Relaxed structures: PdNiGe

The amount of Ga in PdNiGe was varied, by putting it in place of one Ni atom in cells of 24 and 12 atoms. In each cell the atoms and the lattice relaxed.

PdNiGe (P4/nmm), relaxed in rev-vdW-DF2 (CP2K):
{"group": "P4/nmm", "origin": 2, "cell": {"a": 3.642, "c": 6.28}, "sites": [["Ge", "2c", 0.25, 0.25, 0.2452], ["Ni", "2a", 0.25, 0.75, 0], ["Pd", "2c", 0.25, 0.25, 0.641]]}

Ga substituting for Ni in PdNiGe (P4/nmm), 12.5% Ga, relaxed in r2SCAN (our DFT code):
{"group": "I-4m2", "cell": {"a": 7.258, "c": 12.571}, "sites": [["Ga", "2a", 0, 0, 0], ["Ge", "8i", 0, 0.2573, 0.6197], ["Ge", "8i", 0, 0.2735, 0.1335], ["Ni", "2b", 0, 0, 0.5], ["Ni", "4f", 0, 0.5, 0.0016], ["Ni", "8g", 0.2403, 0.2403, 0], ["Pd", "8i", 0, 0.2289, 0.3245], ["Pd", "8i", 0, 0.2455, 0.8196]]}

Ga substituting for Ni in PdNiGe (P4/nmm), 12.5% Ga, relaxed in PBEsol (our DFT code):
{"group": "I-4m2", "cell": {"a": 7.204, "c": 12.554}, "sites": [["Ga", "2a", 0, 0, 0], ["Ge", "8i", 0, 0.2595, 0.6201], ["Ge", "8i", 0, 0.2746, 0.1355], ["Ni", "2b", 0, 0, 0.5], ["Ni", "4f", 0, 0.5, 0.0029], ["Ni", "8g", 0.2395, 0.2395, 0], ["Pd", "8i", 0, 0.2258, 0.3255], ["Pd", "8i", 0, 0.2441, 0.8196]]}

Ga substituting for Ni in PdNiGe (P4/nmm), 12.5% Ga, relaxed in r2SCAN+SOC (our DFT code):
{"group": "I-4m2", "cell": {"a": 7.259, "c": 12.568}, "sites": [["Ga", "2a", 0, 0, 0], ["Ge", "8i", 0, 0.2572, 0.6197], ["Ge", "8i", 0, 0.2734, 0.1334], ["Ni", "2b", 0, 0, 0.5], ["Ni", "4f", 0, 0.5, 0.0015], ["Ni", "8g", 0.2403, 0.2403, 0], ["Pd", "8i", 0, 0.2291, 0.3245], ["Pd", "8i", 0, 0.2455, 0.8196]]}

Ga substituting for Ni in PdNiGe (P4/nmm), 12.5% Ga, relaxed in HSE06 (our DFT code):
{"group": "I-4m2", "cell": {"a": 7.196, "c": 12.688}, "sites": [["Ga", "2a", 0, 0, 0], ["Ge", "8i", 0, 0.257, 0.619], ["Ge", "8i", 0, 0.2744, 0.1334], ["Ni", "2b", 0, 0, 0.5], ["Ni", "4f", 0, 0.5, 0.0018], ["Ni", "8g", 0.2393, 0.2393, 0], ["Pd", "8i", 0, 0.2289, 0.3218], ["Pd", "8i", 0, 0.2475, 0.8174]]}

Ga substituting for Ni in PdNiGe (P4/nmm), 12.5% Ga, relaxed in rev-vdW-DF2 (CP2K):
{"group": "I-4m2", "cell": {"a": 7.346, "c": 12.669}, "sites": [["Ga", "2a", 0, 0, 0], ["Ge", "8i", 0, 0.2605, 0.6195], ["Ge", "8i", 0, 0.275, 0.1366], ["Ni", "2b", 0, 0, 0.5], ["Ni", "4f", 0, 0.5, 0.0038], ["Ni", "8g", 0.2383, 0.2383, 0], ["Pd", "8i", 0, 0.2243, 0.3278], ["Pd", "8i", 0, 0.2435, 0.8203]]}

Ga substituting for Ni in PdNiGe (P4/nmm), 25% Ga, relaxed in r2SCAN (our DFT code):
{"group": "I-42m", "cell": {"a": 5.174, "c": 12.671}, "sites": [["Ga", "2a", 0, 0, 0], ["Ge", "8i", 0.2243, 0.2243, 0.6309], ["Ni", "2b", 0, 0, 0.5], ["Ni", "4c", 0, 0.5, 0], ["Pd", "8i", 0.2277, 0.2277, 0.8264]]}

Ga substituting for Ni in PdNiGe (P4/nmm), 25% Ga, relaxed in PBEsol (our DFT code):
{"group": "I-42m", "cell": {"a": 5.105, "c": 12.798}, "sites": [["Ga", "2a", 0, 0, 0], ["Ge", "8i", 0.219, 0.219, 0.6327], ["Ni", "2b", 0, 0, 0.5], ["Ni", "4c", 0, 0.5, 0], ["Pd", "8i", 0.2185, 0.2185, 0.8259]]}

Ga substituting for Ni in PdNiGe (P4/nmm), 25% Ga, relaxed in r2SCAN+SOC (our DFT code):
{"group": "I-42m", "cell": {"a": 5.174, "c": 12.673}, "sites": [["Ga", "2a", 0, 0, 0], ["Ge", "8i", 0.2244, 0.2244, 0.6308], ["Ni", "2b", 0, 0, 0.5], ["Ni", "4c", 0, 0.5, 0], ["Pd", "8i", 0.2279, 0.2279, 0.8262]]}

Ga substituting for Ni in PdNiGe (P4/nmm), 25% Ga, relaxed in HSE06 (our DFT code):
{"group": "I-42m", "cell": {"a": 5.057, "c": 13.124}, "sites": [["Ga", "2a", 0, 0, 0], ["Ge", "8i", 0.2202, 0.2202, 0.6304], ["Ni", "2b", 0, 0, 0.5], ["Ni", "4c", 0, 0.5, 0], ["Pd", "8i", 0.2226, 0.2226, 0.8183]]}

Ga substituting for Ni in PdNiGe (P4/nmm), 25% Ga, relaxed in rev-vdW-DF2 (CP2K):
{"group": "I-42m", "cell": {"a": 5.242, "c": 12.8}, "sites": [["Ga", "2a", 0, 0, 0], ["Ge", "8i", 0.2177, 0.2177, 0.6344], ["Ni", "2b", 0, 0, 0.5], ["Ni", "4c", 0, 0.5, 0], ["Pd", "8i", 0.2175, 0.2175, 0.8319]]}
